Relaxed structures: La2Cu3ZnSn4

In La2Cu3ZnSn4, a fraction x of the Zn atoms was replaced by Cd. Every composition used one cell of 20 atoms with 2 of these sites, and the atoms and the lattice relaxed.

La2Cu3ZnSn4 (P-4m2), relaxed in r2SCAN (VASP):
{"group": "P-4m2", "cell": {"a": 4.474, "c": 10.908}, "sites": [["Cu", "1a", 0, 0, 0], ["Cu", "2g", 0, 0.5, 0.367], ["La", "2g", 0, 0.5, 0.755], ["Sn", "1c", 0.5, 0.5, 0.5], ["Sn", "1d", 0, 0, 0.5], ["Sn", "2g", 0, 0.5, 0.1342], ["Zn", "1b", 0.5, 0.5, 0]]}

La2Cu3ZnSn4 (P-4m2), relaxed in PBEsol (VASP):
{"group": "P-4m2", "cell": {"a": 4.446, "c": 10.717}, "sites": [["Cu", "1a", 0, 0, 0], ["Cu", "2g", 0, 0.5, 0.3678], ["La", "2g", 0, 0.5, 0.7551], ["Sn", "1c", 0.5, 0.5, 0.5], ["Sn", "1d", 0, 0, 0.5], ["Sn", "2g", 0, 0.5, 0.1338], ["Zn", "1b", 0.5, 0.5, 0]]}

La2Cu3ZnSn4 (P-4m2), relaxed in WC (Quantum ESPRESSO):
{"group": "P-4m2", "cell": {"a": 4.451, "c": 10.723}, "sites": [["Cu", "1a", 0, 0, 0], ["Cu", "2g", 0, 0.5, 0.3678], ["La", "2g", 0, 0.5, 0.7551], ["Sn", "1c", 0.5, 0.5, 0.5], ["Sn", "1d", 0, 0, 0.5], ["Sn", "2g", 0, 0.5, 0.1337], ["Zn", "1b", 0.5, 0.5, 0]]}

La2Cu3ZnSn4 (P-4m2), relaxed in MS2 (VASP):
{"group": "P-4m2", "cell": {"a": 4.445, "c": 10.71}, "sites": [["Cu", "1a", 0, 0, 0], ["Cu", "2g", 0, 0.5, 0.3674], ["La", "2g", 0, 0.5, 0.7546], ["Sn", "1c", 0.5, 0.5, 0.5], ["Sn", "1d", 0, 0, 0.5], ["Sn", "2g", 0, 0.5, 0.1333], ["Zn", "1b", 0.5, 0.5, 0]]}

La2Cu3ZnSn4 (P-4m2), relaxed in r2SCAN-L (VASP):
{"group": "P-4m2", "cell": {"a": 4.477, "c": 10.963}, "sites": [["Cu", "1a", 0, 0, 0], ["Cu", "2g", 0, 0.5, 0.3662], ["La", "2g", 0, 0.5, 0.7543], ["Sn", "1c", 0.5, 0.5, 0.5], ["Sn", "1d", 0, 0, 0.5], ["Sn", "2g", 0, 0.5, 0.1345], ["Zn", "1b", 0.5, 0.5, 0]]}

La4Cu6ZnCdSn8 (I-42m), relaxed in PBEsol (VASP):
{"group": "I-42m", "cell": {"a": 6.287, "c": 21.81}, "sites": [["Cd", "2a", 0, 0, 0], ["Cu", "4c", 0, 0.5, 0], ["Cu", "8i", 0.2491, 0.2491, 0.6846], ["La", "8i", 0.2487, 0.2487, 0.875], ["Sn", "4d", 0, 0.5, 0.25], ["Sn", "4e", 0, 0, 0.2497], ["Sn", "8i", 0.2421, 0.2421, 0.5696], ["Zn", "2b", 0, 0, 0.5]]}

La4Cu6ZnCdSn8 (I-42m), relaxed in WC (Quantum ESPRESSO):
{"group": "I-42m", "cell": {"a": 6.298, "c": 21.773}, "sites": [["Cd", "2a", 0, 0, 0], ["Cu", "4c", 0, 0.5, 0], ["Cu", "8i", 0.2492, 0.2492, 0.6847], ["La", "8i", 0.2487, 0.2487, 0.8752], ["Sn", "4d", 0, 0.5, 0.25], ["Sn", "4e", 0, 0, 0.2497], ["Sn", "8i", 0.242, 0.242, 0.5695], ["Zn", "2b", 0, 0, 0.5]]}

La4Cu6ZnCdSn8 (I-42m), relaxed in MS2 (VASP):
{"group": "I-42m", "cell": {"a": 6.301, "c": 21.686}, "sites": [["Cd", "2a", 0, 0, 0], ["Cu", "4c", 0, 0.5, 0], ["Cu", "8i", 0.2471, 0.2471, 0.6854], ["La", "8i", 0.2489, 0.2489, 0.8749], ["Sn", "4d", 0, 0.5, 0.25], ["Sn", "4e", 0, 0, 0.249], ["Sn", "8i", 0.2421, 0.2421, 0.5696], ["Zn", "2b", 0, 0, 0.5]]}

La2Cu3CdSn4 (P-4m2), relaxed in r2SCAN (VASP):
{"group": "P-4m2", "cell": {"a": 4.487, "c": 11.245}, "sites": [["Cd", "1b", 0.5, 0.5, 0], ["Cu", "1a", 0, 0, 0], ["Cu", "2g", 0, 0.5, 0.3708], ["La", "2g", 0, 0.5, 0.7464], ["Sn", "1c", 0.5, 0.5, 0.5], ["Sn", "1d", 0, 0, 0.5], ["Sn", "2g", 0, 0.5, 0.1454]]}

La2Cu3CdSn4 (P-4m2), relaxed in PBEsol (VASP):
{"group": "P-4m2", "cell": {"a": 4.452, "c": 11.066}, "sites": [["Cd", "1b", 0.5, 0.5, 0], ["Cu", "1a", 0, 0, 0], ["Cu", "2g", 0, 0.5, 0.3712], ["La", "2g", 0, 0.5, 0.7463], ["Sn", "1c", 0.5, 0.5, 0.5], ["Sn", "1d", 0, 0, 0.5], ["Sn", "2g", 0, 0.5, 0.145]]}

La2Cu3CdSn4 (P-4m2), relaxed in MS2 (VASP):
{"group": "P-4m2", "cell": {"a": 4.454, "c": 11.045}, "sites": [["Cd", "1b", 0.5, 0.5, 0], ["Cu", "1a", 0, 0, 0], ["Cu", "2g", 0, 0.5, 0.3711], ["La", "2g", 0, 0.5, 0.7462], ["Sn", "1c", 0.5, 0.5, 0.5], ["Sn", "1d", 0, 0, 0.5], ["Sn", "2g", 0, 0.5, 0.1447]]}

La2Cu3CdSn4 (P-4m2), relaxed in r2SCAN-L (VASP):
{"group": "P-4m2", "cell": {"a": 4.498, "c": 11.299}, "sites": [["Cd", "1b", 0.5, 0.5, 0], ["Cu", "1a", 0, 0, 0], ["Cu", "2g", 0, 0.5, 0.371], ["La", "2g", 0, 0.5, 0.7459], ["Sn", "1c", 0.5, 0.5, 0.5], ["Sn", "1d", 0, 0, 0.5], ["Sn", "2g", 0, 0.5, 0.1462]]}
